Relaxed structures: LaAl3C3

Hydrostatic pressure was applied to LaAl3C3. The atoms and the lattice relaxed at each pressure.

LaAl3C3 (P63/mmc), at 3 GPa, relaxed in PBEsol (Quantum ESPRESSO):
{"group": "P6_3/mmc", "cell": {"a": 3.449, "c": 17.724}, "sites": [["Al", "2d", "1/3", "2/3", 0.75], ["Al", "4f", "1/3", "2/3", 0.1378], ["C", "2c", "1/3", "2/3", 0.25], ["C", "4f", "1/3", "2/3", 0.6003], ["La", "2a", 0, 0, 0]]}

LaAl3C3 (P63/mmc), at 6 GPa, relaxed in PBEsol (Quantum ESPRESSO):
{"group": "P6_3/mmc", "cell": {"a": 3.427, "c": 17.624}, "sites": [["Al", "2d", "1/3", "2/3", 0.75], ["Al", "4f", "1/3", "2/3", 0.1379], ["C", "2c", "1/3", "2/3", 0.25], ["C", "4f", "1/3", "2/3", 0.6005], ["La", "2a", 0, 0, 0]]}

LaAl3C3 (P63/mmc), at 9 GPa, relaxed in PBEsol (Quantum ESPRESSO):
{"group": "P6_3/mmc", "cell": {"a": 3.407, "c": 17.531}, "sites": [["Al", "2d", "1/3", "2/3", 0.75], ["Al", "4f", "1/3", "2/3", 0.1379], ["C", "2c", "1/3", "2/3", 0.25], ["C", "4f", "1/3", "2/3", 0.6008], ["La", "2a", 0, 0, 0]]}
